Computed properties of SbAsO4 (I41md)

This crystal was built from RuAsO4 (I41md) by replacing Ru by Sb.

Structure relaxed by PBEsol in our DFT code. Also run on that structure: the hybrid HSE06 (VASP). Relaxed separately: the machine-learned potential PET-OMat-S and r2SCAN (our DFT code).

Computing times, on virtual CPUs of a shared AMD EPYC server
Method | k-points | One run
PBEsol (our DFT code) | 7×7×7 | 44 s on 1 CPU
r2SCAN (our DFT code) | 7×7×7 | 48 s on 1 CPU
MS-B86bl (VASP) | 7×7×7 | not given
HSE06 (VASP) | 6×6×6 | not given
HSE06 (our DFT code) | 7×7×7 | 59 s on 8 CPUs
HISS (our DFT code) | 7×7×7 | 59 s on 8 CPUs
PET-OMat-S | n/a | under 1 s on 1 CPU
One run is the wall time to compute the 12-atom cell from scratch, at fixed geometry with those k-points, plus any analysis of its bands, orbitals and charges, which differs between methods. HSE06 (VASP) takes its exact exchange from every second k-point along each axis.

A machine-learned potential finds that this structure, once disturbed, distorts and gains at least 6 meV per atom. Spin-orbit coupling is left out of the properties listed below, though the crystal holds Sb.

Tetragonal, I41md (No. 109), with a = 6.723 Å, c = 6.569 Å
O 8b (0.315, 0, 0.250), 8b (0.302, 0, 0.715)
As 4a (0, 0, 0.276)
Sb 4a (0, 0, 0.743)

Sb has 6 O at 1.98 to 2.03 Å; As has 6 O at 1.93 to 2.44 Å.

At 0 K, PBEsol finds it unstable, with imaginary vibration at the zone centre (down to 102i cm⁻¹).

Property | PBEsol | HSE06 | PET-OMat-S | r2SCAN
Band gap (eV) | 0.81 | 1.84 | n/a | 1.43
Formation energy (eV/atom) | −1.200 | n/a | n/a | −1.222
Volume per atom (Å³) | 12.37 | n/a | 12.75 | 12.48
Harmonic-mean electron mass (m_e) | 0.688 | n/a | n/a | 0.643
Harmonic-mean hole mass (m_e) | 0.89 | n/a | n/a | 0.87
Highest TO phonon at Γ (cm⁻¹) | 709 | n/a | 680 | 757

In PBEsol the gap is indirect; the valence edge is mainly O p and As s; the conduction edge is mainly O p and Sb s. In VASP, PBEsol gives a band gap of 0.73 eV. The hybrid HISS in our DFT code disagrees on the band gap, giving 3.02 eV.

A sample of this composition has been made, with a cell that fits P21/m (quoted by Materials Cloud (n.d.), quoting Acta Cryst. B36, 1923, 1980).